Relaxed structures: Li2ClBr

One point defect at a time was put into Li2ClBr: Li vacancy (next to 1 Br and 3 Cl); Cl vacancy; Li interstitial. The perfect cell has 36 atoms. Its lattice was held, and the atoms relaxed.

A neutral Li vacancy (next to 1 Br and 3 Cl) in Li2ClBr (P3m1), 36-atom cell, spin-polarized, relaxed in PBEsol:
{"group": "R3m", "cell": {"a": 12.025, "c": 19.208}, "sites": [["Br", "3a", 0, 0, 0.1719], ["Br", "3a", 0, 0, 0.5007], ["Br", "3a", 0, 0, 0.8332], ["Br", "18c", 0.0019, 0.3341, 0.4996], ["Cl", "9b", 0.0951, 0.5475, 0.9973], ["Cl", "9b", 0.11, 0.22, 0.0001], ["Cl", "9b", 0.1107, 0.5554, 0.331], ["Li", "3a", 0, 0, 0.633], ["Li", "3a", 0, 0, 0.9667], ["Li", "9b", 0.1099, 0.2198, 0.4484], ["Li", "9b", 0.1106, 0.2212, 0.1219], ["Li", "9b", 0.1108, 0.2217, 0.7849], ["Li", "18c", 0.0002, 0.3331, 0.2997]]}

A neutral Cl vacancy in Li2ClBr (P3m1), 36-atom cell, spin-polarized, relaxed in PBEsol:
{"group": "R3m", "cell": {"a": 12.025, "c": 19.208}, "sites": [["Br", "9b", 0.2197, 0.1099, 0.6088], ["Br", "9b", 0.2217, 0.1108, 0.9439], ["Br", "9b", 0.2217, 0.1108, 0.2797], ["Cl", "3a", 0, 0, 0.1108], ["Cl", "3a", 0, 0, 0.7754], ["Cl", "18c", 0.0002, 0.3344, 0.4429], ["Li", "3a", 0, 0, 0.233], ["Li", "3a", 0, 0, 0.5572], ["Li", "3a", 0, 0, 0.8973], ["Li", "9b", 0.2214, 0.1107, 0.0759], ["Li", "9b", 0.2217, 0.4435, 0.0786], ["Li", "9b", 0.222, 0.111, 0.7417], ["Li", "18c", 0.0005, 0.3335, 0.8984]]}

A neutral Li interstitial in Li2ClBr (P3m1), 36-atom cell, relaxed in PBEsol:
{"group": "R3m", "cell": {"a": 12.025, "c": 19.208}, "sites": [["Br", "9b", 0.1087, 0.2174, 0.0596], ["Br", "9b", 0.1091, 0.5545, 0.3898], ["Br", "9b", 0.1102, 0.5551, 0.0511], ["Cl", "9b", 0.2087, 0.1043, 0.5553], ["Cl", "9b", 0.2111, 0.1056, 0.2165], ["Cl", "9b", 0.2219, 0.4438, 0.5518], ["Li", "3a", 0, 0, 0.1277], ["Li", "9b", 0.089, 0.5445, 0.8635], ["Li", "9b", 0.1094, 0.5547, 0.1837], ["Li", "9b", 0.1098, 0.5549, 0.5204], ["Li", "9b", 0.2172, 0.1086, 0.6772], ["Li", "9b", 0.2201, 0.4402, 0.6721], ["Li", "9b", 0.2222, 0.4444, 0.0067]]}
